Computed properties of CuFePb (P4/nmm)

CuFePb was modelled from CuFeSb (P4/nmm) by replacing Sb by Pb.

VASP relaxed the cell in PBEsol, with PBE PAW potentials (Fe, Cu, Pb_d), a 500 eV cutoff, Gaussian smearing of 0.1 eV. That geometry also served for the hybrid HSE06 (our DFT code).

Computing times, on virtual CPUs of a shared AMD EPYC server
Method | k-points | One run
PBEsol (VASP) | 9×9×6 | not given
SCAN+rVV10 (VASP) | 9×9×6 | not given
r2SCAN (our DFT code) | 9×9×6 | 54 s on 1 CPU
HSE06 (our DFT code) | 7×7×5 | 63 s on 6 CPUs
PBEsol+DMFT (w2dynamics) | 12×12×8 | not given
One run is the wall time to compute the 6-atom cell from scratch, at fixed geometry with those k-points, plus any analysis of its bands, orbitals and charges, which differs between methods. DMFT's k-points and times are for primitive cells, which can have fewer atoms, and one run covers its bands and all the iterations of its loop.

The anisotropy is the energy with the spins across an axis, as a mean over such directions, less that with them along it. Here that axis is the crystal's main axis of symmetry. It is the spin-orbit part alone, with no dipolar or shape energy, for a perfectly ordered crystal at 0 K, from the magnetic force theorem on a finer k-mesh than the one listed (in the first method, 17×17×10). In tests on 17 metals, PBEsol gave the measured sign for 16, but came within a factor of two for only 10. HSE06 tends to make a metal's bands too wide and its moments too large, so a GGA is often nearer to measurement. Bulk CuFePb was computed with parallel spins. At its relaxed geometry under PBEsol, the lower of two antiparallel starts ends within 15 meV per magnetic atom, so the true order is left open.

The crystal is tetragonal (P4/nmm). Its primitive cell in fractional coordinates:
a, b, c = 3.817, 3.817, 6.664 Å; α, β, γ = 90°, 90°, 90°
Fe 0 0 0
Fe 0.5 0.5 0
Cu 0.5 0 0.2474
Cu 0 0.5 0.7526
Pb 0.5 0 0.6735
Pb 0 0.5 0.3265

At 0 K, PBEsol finds no imaginary vibration at the zone centre, though the machine-learned potential PET-OMat-S finds a vibration that is very soft or unstable. In PBEsol it is unstable against its elements.

Method | Formation energy (eV/atom) | Spin moment per atom (μB) | Volume per atom (Å³) | Magnetocrystalline anisotropy (positive for an easy axis), in meV/atom
PBEsol | 0.270 | 0.76 | 16.18 | −0.046
HSE06 | n/a | 0.95 | n/a | n/a

It has no band gap in PBEsol. It has none in HSE06 either. With levels on about a quarter more k-points along each axis than its usual fine mesh, PBEsol gives a magnetocrystalline anisotropy (positive for an easy axis) of −0.016 meV/atom. rVV10 in our DFT code disagrees on the volume per atom, giving 17.65 Å³. r2SCAN in our DFT code disagrees on the magnetocrystalline anisotropy (positive for an easy axis), giving −0.113 meV/atom. Dynamical mean-field theory (PBEsol+DMFT in w2dynamics; U = 6.6 eV and J = 0.82 eV on Fe d) describes the paramagnet at 600 K. Such results depend on U and J. The paramagnet is a bad metal, in which d electrons of Fe scatter too strongly to form quasiparticles, so it has no mass enhancement. It has unscreened d moments of up to 2.1 μB.